Crystal record: Cs2GeCl4Br2 (I4/mmm)

The starting structure is a calculated one from the Alexandria database (agm004564696).

Structure relaxed by HSE06 in our DFT code. Also run on that structure: r2SCAN+D3(BJ) (GPAW). Relaxed separately: r2SCAN (our DFT code) and the machine-learned potential PET-MAD-S 1.6.

Computing times, on virtual CPUs of a shared AMD EPYC server
Method | k-points | One run
HSE06 (our DFT code) | 5×5×5 | 39 s on 4 CPUs
HSE06 (VASP) | 2×2×2 | not given
r2SCAN (our DFT code) | 5×5×5 | 49 s on 1 CPU
r2SCAN+D3(BJ) (GPAW) | 5×5×5 | not given
MS-PBEl (VASP) | 5×5×5 | not given
RS-DDH (our DFT code) | 3×3×3 | 55 s on 1 CPU
HSE06+BSE (VASP) | 5×5×5 | not given
PET-MAD-S 1.6 | n/a | under 1 s on 1 CPU
One run is the wall time to compute the 9-atom cell from scratch, at fixed geometry with those k-points, plus any analysis of its bands, orbitals and charges, which differs between methods. One run of RS-DDH (our DFT code) leaves out the run for its permittivity. Semilocal runs correct the energies, forces and stresses of HSE06 (VASP) for a coarse k-mesh, and a single run's time leaves them out. The time of a method with +BSE in its name includes its semilocal bands and screening, but not the run whose gap it borrows.

The formation energy's elemental references include the Br2 molecule.

The crystal is tetragonal (I4/mmm). Its primitive cell in POSCAR format:
Cs2GeCl4Br2
1.0
-3.8118 3.8118 5.2358
3.8118 -3.8118 5.2358
3.8118 3.8118 -5.2358
Cl Ge Br Cs
4 1 2 2
Direct
0.2144 0.2144 0.4289
0.7856 0.7856 0.5711
0.2144 0.7856 0
0.7856 0.2144 0
0 0 0
0.2366 0.2366 0
0.7634 0.7634 0
0.75 0.25 0.5
0.25 0.75 0.5

Ge has 2 Br at 2.48 and 4 Cl at 2.31 Å.

At 0 K, HSE06 finds no imaginary vibration at the zone centre.

Band gap (eV): HSE06 gives 2.99, r2SCAN gives 1.96, r2SCAN+D3(BJ) gives 2.12
Formation energy (eV/atom): HSE06 gives −1.438, r2SCAN gives −1.579, PET-MAD-S 1.6 gives −1.592
Volume per atom (Å³): HSE06 gives 33.81, r2SCAN gives 32.25, PET-MAD-S 1.6 gives 31.92
Bulk modulus (GPa): PET-MAD-S 1.6 gives 12
Harmonic-mean electron mass (m_e): r2SCAN gives 0.585
Shear modulus (GPa): PET-MAD-S 1.6 gives 7

In HSE06 the gap is direct; the valence edge is mainly Br p and Cl p; the conduction edge is mainly Ge s and Cl p. The hybrid RS-DDH in our DFT code disagrees on the band gap, giving 4.47 eV. MS-PBEl in the program VASP disagrees on the harmonic-mean electron mass, giving 0.845 m_e. Excitons were added by the Bethe-Salpeter equation (HSE06+BSE, in VASP), on r2SCAN bands moved rigidly to the gap of HSE06. In tests, such excitons' binding energies lay 10 to 90% above those of published calculations. The ions are held still. In a polar crystal their screening weakens the real binding, at times severalfold if it is well under 1 eV. HSE06's gap is often 1 to 3 eV too narrow in a wide-gap crystal, and about 1 eV in a thin film, which puts the excitons too low by as much, and an index up to 15% too high. In HSE06+BSE, the lowest direct exciton's binding energy is 1.52 eV and the lowest bright exciton's energy is 2.25 eV. The binding energy counts from the smallest direct gap, and that exciton is dark or weak.